Relaxed structures: Ba3ScZr2O9

One point defect at a time was put into Ba3ScZr2O9: O vacancy (next to 2 Zr); O vacancy (next to 1 Sc and 1 Zr); Ba-on-Zr antisite. The perfect cell has 30 atoms. Its lattice was held, and the atoms relaxed.

Ba3ScZr2O9 (P-3m1), relaxed in PBEsol:
{"group": "P-3m1", "cell": {"a": 5.9, "c": 7.233}, "sites": [["Ba", "1a", 0, 0, 0], ["Ba", "2d", "1/3", "2/3", 0.6628], ["O", "3e", 0, 0.5, 0], ["O", "6i", 0.1669, 0.3339, 0.3328], ["Sc", "1b", 0, 0, 0.5], ["Zr", "2d", "1/3", "2/3", 0.1702]]}

A neutral O vacancy (next to 2 Zr) in Ba3ScZr2O9 (P-3m1), 30-atom cell, relaxed in PBEsol:
{"group": "C2/m", "cell": {"a": 10.219, "b": 5.9, "c": 14.466, "beta": 90.0}, "sites": [["Ba", "2a", 0, 0, 0], ["Ba", "2c", 0, 0, 0.5], ["Ba", "4i", 0.1623, 0.5, 0.8225], ["Ba", "4i", 0.1674, 0.5, 0.3415], ["O", "2d", 0, 0.5, 0.5], ["O", "4e", 0.25, 0.25, 0], ["O", "4f", 0.25, 0.25, 0.5], ["O", "4i", 0.1754, 0, 0.3231], ["O", "4i", 0.1808, 0, 0.8204], ["O", "8j", 0.0594, 0.2573, 0.1484], ["O", "8j", 0.0752, 0.2516, 0.6661], ["Sc", "4i", 0.0022, 0, 0.2508], ["Zr", "4i", 0.1637, 0.5, 0.5862], ["Zr", "4i", 0.1789, 0.5, 0.0931]]}

A neutral O vacancy (next to 1 Sc and 1 Zr) in Ba3ScZr2O9 (P-3m1), 30-atom cell, relaxed in PBEsol:
29
Lattice="5.8999 0 0 -2.9499 5.1095 0 0 0 14.4658" pbc="T T T"
O 1.389 2.605 0.18
Zr 2.928 1.716 1.251
O 4.543 0.783 2.212
Ba -0.013 3.414 2.337
O 1.661 0.722 2.641
O 3.155 3.31 2.641
Sc 5.778 0.071 3.476
Ba 3.003 1.673 4.791
O -0.071 1.757 4.787
O 1.393 4.292 4.787
Zr 0.126 3.333 6.114
O 2.722 0.089 6.993
O 4.234 2.708 6.993
O 1.372 2.614 7.373
Ba -2.897 5.079 7.414
Zr 2.989 1.68 8.479
O 4.505 0.806 9.487
O 1.546 0.815 9.62
O 3.017 3.363 9.62
Ba 0.031 3.389 9.813
Sc -2.912 5.087 10.867
O -1.449 4.243 12.034
O 0.021 1.7 12.076
Ba 2.952 1.702 12.055
O 1.488 4.241 12.076
Zr -0.025 3.421 13.252
Ba 5.886 0.008 14.352
O 2.862 0.052 14.453
O 4.336 2.605 14.453

A neutral Ba-on-Zr antisite in Ba3ScZr2O9 (P-3m1), 30-atom cell, relaxed in PBEsol:
30
Lattice="5.8999 0 0 -2.9499 5.1095 0 0 0 14.4658" pbc="T T T"
Zr 2.948 1.637 1.125
O 2.922 3.418 2.15
Ba 0.02 3.336 2.156
O 4.352 0.756 2.377
O 1.426 1.112 2.429
Sc -2.743 4.98 3.339
O -1.284 3.972 4.297
Ba 3.143 1.657 4.51
O -0.269 1.039 5.068
O 1.958 4.876 5.092
Ba 0.223 3.356 6.039
O 2.62 0.585 6.85
Ba 0.201 0.057 7.473
O -1.503 2.829 7.617
O 1.708 3.251 8.27
Zr 3.056 1.579 8.478
O 2.456 3.392 9.546
O 1.536 0.661 9.645
O 4.458 0.876 9.674
Ba -0.192 3.356 9.915
Sc 5.835 0.026 10.93
O 0.096 1.662 12.016
O -1.68 3.992 12.021
Ba 2.855 1.614 12.072
O 1.316 4.384 12.075
Zr -0.046 3.343 13.208
O 1.516 2.54 14.313
O 4.481 2.324 14.401
Ba 2.888 5.029 14.351
O -0.239 4.999 14.464
